Relaxed structures: TiVO4

Biaxial strain was applied to TiVO4 in the (001) plane. Positive strain is tensile. Indices refer to the conventional cell of the ordered crystal (Pmmm). On the tetragonal axes of the simpler crystal in which Ti and V aren't told apart, (001) is of the type {110}. The atoms and the rest of the lattice relaxed, so that the only stress is the imposed one.

TiVO4 (Pmmm), -0.5% biaxial strain in the (001) plane, spin-polarized, relaxed in PBE (VASP):
{"group": "Pmmm", "cell": {"a": 2.895, "b": 6.501, "c": 6.555}, "sites": [["O", "2m", 0, 0.1961, 0], ["O", "2n", 0, 0.3022, 0.5], ["O", "2s", 0.5, 0, 0.3067], ["O", "2t", 0.5, 0.5, 0.1993], ["Ti", "1b", 0.5, 0, 0], ["Ti", "1e", 0, 0.5, 0], ["V", "1c", 0, 0, 0.5], ["V", "1h", 0.5, 0.5, 0.5]]}

TiVO4 (Pmmm), -1% biaxial strain in the (001) plane, spin-polarized, relaxed in PBE (VASP):
{"group": "Pmmm", "cell": {"a": 2.881, "b": 6.469, "c": 6.567}, "sites": [["O", "2m", 0, 0.1964, 0], ["O", "2n", 0, 0.3017, 0.5], ["O", "2s", 0.5, 0, 0.3063], ["O", "2t", 0.5, 0.5, 0.1997], ["Ti", "1b", 0.5, 0, 0], ["Ti", "1e", 0, 0.5, 0], ["V", "1c", 0, 0, 0.5], ["V", "1h", 0.5, 0.5, 0.5]]}

TiVO4 (Pmmm), -1.5% biaxial strain in the (001) plane, spin-polarized, relaxed in PBE (VASP):
{"group": "Pmmm", "cell": {"a": 2.866, "b": 6.436, "c": 6.579}, "sites": [["O", "2m", 0, 0.1967, 0], ["O", "2n", 0, 0.3012, 0.5], ["O", "2s", 0.5, 0, 0.3059], ["O", "2t", 0.5, 0.5, 0.2001], ["Ti", "1b", 0.5, 0, 0], ["Ti", "1e", 0, 0.5, 0], ["V", "1c", 0, 0, 0.5], ["V", "1h", 0.5, 0.5, 0.5]]}

TiVO4 (Pmmm), -1.5% biaxial strain in the (001) plane, other dimensions held, spin-polarized, relaxed in PBE (VASP):
{"group": "Pmmm", "cell": {"a": 2.866, "b": 6.436, "c": 6.543}, "sites": [["O", "2m", 0, 0.197, 0], ["O", "2n", 0, 0.301, 0.5], ["O", "2s", 0.5, 0, 0.3056], ["O", "2t", 0.5, 0.5, 0.2004], ["Ti", "1b", 0.5, 0, 0], ["Ti", "1e", 0, 0.5, 0], ["V", "1c", 0, 0, 0.5], ["V", "1h", 0.5, 0.5, 0.5]]}
